Relaxed structures: SnO

The amount of In in a sheet of SnO was varied, by putting it in place of one Sn atom in cells of 36, 16 and 8 atoms. In each cell the atoms and the in-plane lattice relaxed.

A sheet of SnO, relaxed in PBEsol (GPAW):
4
Lattice="3.7693 0 0 0 3.7693 0 0 0 15.3239" pbc="T T F"
Sn 1.885 0 6.487
O 0 0 7.662
O 1.885 1.885 7.662
Sn 0 1.885 8.837

In substituting for Sn in a sheet of SnO, 5.56% In, relaxed in PBEsol (GPAW):
36
Lattice="11.3365 0 0 0 11.3365 0 0 0 15.3239" pbc="T T F"
Sn 5.667 0 6.489
Sn 9.449 0 6.489
Sn 1.889 3.777 6.489
Sn 5.679 3.789 6.465
Sn 9.437 3.789 6.465
Sn 5.679 7.547 6.465
Sn 9.437 7.547 6.465
Sn 1.889 7.559 6.489
In 1.889 0 6.656
O 5.68 1.907 7.638
O 9.436 1.907 7.638
O 3.796 3.79 7.638
O 7.558 3.788 7.647
O 11.319 3.79 7.638
O 5.677 5.668 7.647
O 9.438 5.668 7.647
O 3.796 7.546 7.638
O 7.558 7.549 7.647
O 11.319 7.546 7.638
O 5.68 9.429 7.638
O 9.436 9.429 7.638
O 3.825 0 7.724
O 7.558 0 7.658
O 11.29 0 7.724
O 1.889 1.936 7.724
O 1.889 5.668 7.658
O 1.889 9.4 7.724
Sn 3.812 1.922 8.839
Sn 7.558 1.901 8.818
Sn 11.304 1.922 8.839
Sn 3.791 5.668 8.818
Sn 7.558 5.668 8.824
Sn 11.325 5.668 8.818
Sn 3.812 9.414 8.839
Sn 7.558 9.435 8.818
Sn 11.304 9.414 8.839

In substituting for Sn in a sheet of SnO, 12.5% In, relaxed in PBEsol (GPAW):
16
Lattice="7.582 0 0 0 7.582 0 0 0 15.3239" pbc="T T F"
Sn 5.687 3.791 6.435
Sn 5.687 0 6.482
Sn 1.896 3.791 6.482
In 1.896 0 6.638
O 5.687 1.917 7.619
O 3.812 3.791 7.619
O 7.561 3.791 7.619
O 5.687 5.665 7.619
O 3.835 0 7.704
O 7.538 0 7.704
O 1.896 1.94 7.704
O 1.896 5.642 7.704
Sn 3.821 1.926 8.816
Sn 7.552 1.926 8.816
Sn 3.821 5.657 8.816
Sn 7.552 5.657 8.816

In substituting for Sn in a sheet of SnO, 25% In, relaxed in PBEsol (GPAW):
8
Lattice="-3.8154 3.8154 0 -3.8154 -3.8154 0 0 0 15.3239" pbc="T T F"
Sn -1.908 0 6.478
In -5.723 0 6.587
O -1.908 -1.884 7.66
O -3.792 0 7.66
O -0.023 0 7.66
O -1.908 1.884 7.66
Sn -3.815 -1.908 8.795
Sn -3.815 1.908 8.795
